Orthorhombic V3Ga3Al2 from first principles

This crystal was modelled from Ti3Ga3Al2 (Pmmm) by replacing Ti by V.

The geometry is from r2SCAN (our DFT code, 500 eV cutoff) under symmetry constraints. Values from the hybrid HSE06 (our DFT code), PBEsol (our DFT code) and the machine-learned potential PET-OMAD-S follow a separate relaxation.

Computing times, on virtual CPUs of a shared AMD EPYC server
Method | k-points | One run
r2SCAN (our DFT code) | 9×9×5 | 48 s on 1 CPU
PBEsol (our DFT code) | 9×9×5 | 36 s on 1 CPU
r2SCAN+SOC (our DFT code) | 9×9×5 | 71 s on 2 CPUs
mBEEF (VASP) | 9×9×5 | not given
HSE06 (our DFT code) | 7×7×4 | 85 s on 2 CPUs
PET-OMAD-S | n/a | under 1 s on 1 CPU
One run is the wall time to compute the 8-atom cell from scratch, at fixed geometry with those k-points, plus any analysis of its bands, orbitals and charges, which differs between methods.

HSE06 tends to make a metal's bands too wide and its moments too large, so a GGA is often nearer to measurement. The density of states is a broadened average over interpolated bands, and can be 20% or more from the value at the Fermi level itself.

The crystal is orthorhombic (Pmmm). Its primitive cell in fractional coordinates:
a, b, c = 3.702, 3.938, 7.756 Å; α, β, γ = 90°, 90°, 90°
Al 0 0.5 0.2371
Al 0 0.5 0.7629
V 0 0 0
V 0.5 0 0.2631
V 0.5 0 0.7369
Ga 0 0 0.5
Ga 0.5 0.5 0
Ga 0.5 0.5 0.5

At 0 K, PBEsol finds no imaginary vibration at the zone centre.

Formation energy (eV/atom): r2SCAN gives −0.208, HSE06 gives −0.232, PBEsol gives −0.187, PET-OMAD-S gives −0.206
Volume per atom (Å³): r2SCAN gives 14.13, HSE06 gives 14.10, PBEsol gives 13.98, PET-OMAD-S gives 13.93
Bulk modulus (GPa): r2SCAN gives 143, HSE06 gives 144, PBEsol gives 142, PET-OMAD-S gives 135
Density of states at E_F (states/eV per atom): r2SCAN gives 0.67, HSE06 gives 0.45, PBEsol gives 0.78
Shear modulus (GPa): r2SCAN gives 72, HSE06 gives 69, PBEsol gives 71, PET-OMAD-S gives 73
Debye temperature from elasticity (K): r2SCAN gives 472, HSE06 gives 461, PBEsol gives 467, PET-OMAD-S gives 472
Highest phonon at Γ (cm⁻¹): HSE06 gives 352, PBEsol gives 348, PET-OMAD-S gives 344

It has no band gap in r2SCAN, and the states at the Fermi level are mainly V d. It has none in HSE06 either.